Relaxed structures: MnFeAl

Films of MnFeAl were cut with (100), (110) or (101) faces. Each has the bulk's composition, and bare surfaces. The in-plane lattice was held at the bulk's, and all atoms relaxed.

MnFeAl (P4/nmm), spin-polarized, relaxed in r2SCAN (doubtful):
{"group": "P4/nmm", "origin": 2, "cell": {"a": 2.985, "c": 8.949}, "sites": [["Al", "2c", 0.25, 0.25, 0.2706], ["Fe", "2c", 0.25, 0.25, 0.5692], ["Mn", "2c", 0.25, 0.25, 0.9102]]}

The (100) surface of MnFeAl (P4/nmm), 11.2 Å film, spin-polarized, relaxed in PBEsol:
24
Lattice="2.7982 0 0 0 8.7305 0 0 0 22.7942" pbc="T T F"
Fe 0 4.977 6.43
Al 0 2.164 6.497
Mn 0 8.095 6.47
Fe 1.399 3.721 7.789
Mn 1.399 0.611 7.896
Al 1.399 6.507 7.897
Al 0 2.222 9.279
Fe 0 5.009 9.281
Mn 0 8.115 9.322
Mn 1.399 0.624 10.705
Fe 1.399 3.714 10.686
Al 1.399 6.509 10.695
Al 0 2.222 12.099
Fe 0 5.016 12.108
Mn 0 8.107 12.089
Mn 1.399 0.615 13.472
Fe 1.399 3.722 13.513
Al 1.399 6.508 13.515
Al 0 2.223 14.897
Mn 0 8.119 14.898
Fe 0 5.01 15.005
Mn 1.399 0.635 16.324
Al 1.399 6.567 16.297
Fe 1.399 3.753 16.364

The (110) surface of MnFeAl (P4/nmm), 7.9 Å film, spin-polarized, relaxed in PBEsol:
24
Lattice="8.7305 0 0 0 3.9573 0 0 0 18.9362" pbc="T T F"
Al 6.552 0.989 6.306
Al 2.179 2.968 6.306
Fe 3.736 0.989 6.491
Fe 4.995 2.968 6.491
Mn 0.507 0.989 6.656
Mn 8.224 2.968 6.656
Fe 5.016 0.989 8.441
Fe 3.715 2.968 8.441
Al 2.245 0.989 8.458
Mn 8.081 0.989 8.514
Mn 0.65 2.968 8.514
Al 6.485 2.968 8.458
Mn 0.65 0.989 10.422
Mn 8.081 2.968 10.422
Fe 3.715 0.989 10.495
Al 6.485 0.989 10.478
Al 2.245 2.968 10.478
Fe 5.016 2.968 10.495
Mn 8.224 0.989 12.28
Mn 0.507 2.968 12.28
Fe 4.995 0.989 12.445
Fe 3.736 2.968 12.445
Al 2.179 0.989 12.63
Al 6.552 2.968 12.63

The (101) surface of MnFeAl (P4/nmm), 10.7 Å film, spin-polarized, relaxed in PBEsol:
24
Lattice="9.168 0 0 0 2.7982 0 0 0 22.7216" pbc="T T F"
Fe 3.262 0 6.602
Mn 7.858 1.399 6.611
Al 5.827 0 7.18
Al 1.272 1.399 7.241
Fe 4.027 1.399 8.218
Mn 8.522 0 8.291
Fe 2.251 0 9.089
Mn 6.864 1.399 9.173
Al 4.941 0 10.032
Al 0.441 1.399 10.072
Fe 3.049 1.399 10.84
Mn 7.612 0 10.876
Mn 6.023 1.399 11.845
Fe 1.418 0 11.882
Al 4.026 0 12.65
Al 8.695 1.399 12.69
Mn 6.771 0 13.549
Fe 2.217 1.399 13.633
Mn 5.114 1.399 14.43
Fe 0.44 0 14.503
Al 3.196 0 15.48
Al 7.808 1.399 15.542
Mn 5.778 0 16.11
Fe 1.205 1.399 16.12
